Ag2CdSnS2Se2 (Aem2)

Ag2CdSnS2Se2 was modelled from Ag2CdSnS2Se2 (Fmm2) by rearranging the Ag and Sn atoms into a pattern of space group Aem2.

VASP relaxed the cell in r2SCAN, with PBE PAW potentials (S, Se, Ag, Cd, Sn_d), a 450 eV cutoff, Gaussian smearing of 0.1 eV. A copy was also relaxed with PBEsol (VASP) and the machine-learned potential PET-MAD-S 1.6.

Computing times, on virtual CPUs of a shared Intel Xeon server
Method | k-points | One run
r2SCAN (VASP) | 4×4×4 | not given
r2SCAN (GPAW) | 4×4×4 | 5.6 min on 8 CPUs
PBEsol (VASP) | 4×4×4 | not given
LAK (VASP) | 4×4×4 | not given
TASK (VASP) | 4×4×4 | not given
HSE06 (VASP) | 3×3×2 | not given
PET-MAD-S 1.6 | n/a | under 1 s on 1 CPU
One run is the wall time to compute the 16-atom cell from scratch, at fixed geometry with those k-points, plus any analysis of its bands, orbitals and charges, which differs between methods.

The formation energy's elemental references include the S8 molecule.

The crystal is orthorhombic (Aem2). Its primitive cell in POSCAR format:
Ag2CdSnS2Se2
1.0
0 -4.2312 -5.944
0 -4.2312 5.944
-8.441 0 0
S Se Ag Sn Cd
4 4 4 2 2
Direct
0.1207 0.8793 0.7466
0.6045 0.3955 0.2568
0.1045 0.8955 0.2432
0.6207 0.3793 0.7534
0.1248 0.3887 0.5021
0.6248 0.8887 0.9979
0.6113 0.8752 0.5021
0.1113 0.3752 0.9979
0.2649 0.2351 0.75
0.7649 0.7351 0.75
0.2261 0.7739 0.4965
0.7261 0.2739 0.0035
0.7325 0.7675 0.25
0.2325 0.2675 0.25
0.7396 0.2604 0.516
0.2396 0.7604 0.984

Method | Formation energy (eV/atom) | Volume per atom (Å³)
r2SCAN | −0.343 | 26.54
PBEsol | −0.244 | 25.66
PET-MAD-S 1.6 | −0.356 | 26.56

It has no band gap in r2SCAN. The hybrid B3PW91 in the program VASP has no result, as it ends with partly filled bands, in which exact exchange at long range can trap a run.

At 0 K, PET-MAD-S 1.6 finds a vibration that is very soft or unstable. In r2SCAN another ordering, of space group Fmm2, lies 86 meV/atom lower.